Relaxed structures: In5Ga2Sb7

In In5Ga2Sb7, every Ga atom was replaced by B or Al. Each began in the structure of In5Ga2Sb7, and the atoms and the lattice relaxed within its symmetry.

In5B2Sb7 (I-4m2), relaxed in PBEsol:
{"group": "I-4m2", "cell": {"a": 4.291, "c": 44.434}, "sites": [["B", "4f", 0, 0.5, 0.6053], ["In", "2d", 0, 0.5, 0.75], ["In", "4f", 0, 0.5, 0.0393], ["In", "4f", 0, 0.5, 0.1712], ["Sb", "2a", 0, 0, 0], ["Sb", "4e", 0, 0, 0.1312], ["Sb", "4e", 0, 0, 0.2895], ["Sb", "4e", 0, 0, 0.4208]]}

In5Al2Sb7 (I-4m2), relaxed in r2SCAN:
{"group": "I-4m2", "cell": {"a": 4.555, "c": 45.13}, "sites": [["Al", "4f", 0, 0.5, 0.6065], ["In", "2d", 0, 0.5, 0.75], ["In", "4f", 0, 0.5, 0.0369], ["In", "4f", 0, 0.5, 0.1762], ["Sb", "2a", 0, 0, 0], ["Sb", "4e", 0, 0, 0.1389], ["Sb", "4e", 0, 0, 0.2869], ["Sb", "4e", 0, 0, 0.4259]]}

In5Al2Sb7 (I-4m2), relaxed in PBEsol:
{"group": "I-4m2", "cell": {"a": 4.536, "c": 44.834}, "sites": [["Al", "4f", 0, 0.5, 0.6065], ["In", "2d", 0, 0.5, 0.75], ["In", "4f", 0, 0.5, 0.0369], ["In", "4f", 0, 0.5, 0.1762], ["Sb", "2a", 0, 0, 0], ["Sb", "4e", 0, 0, 0.139], ["Sb", "4e", 0, 0, 0.2869], ["Sb", "4e", 0, 0, 0.426]]}
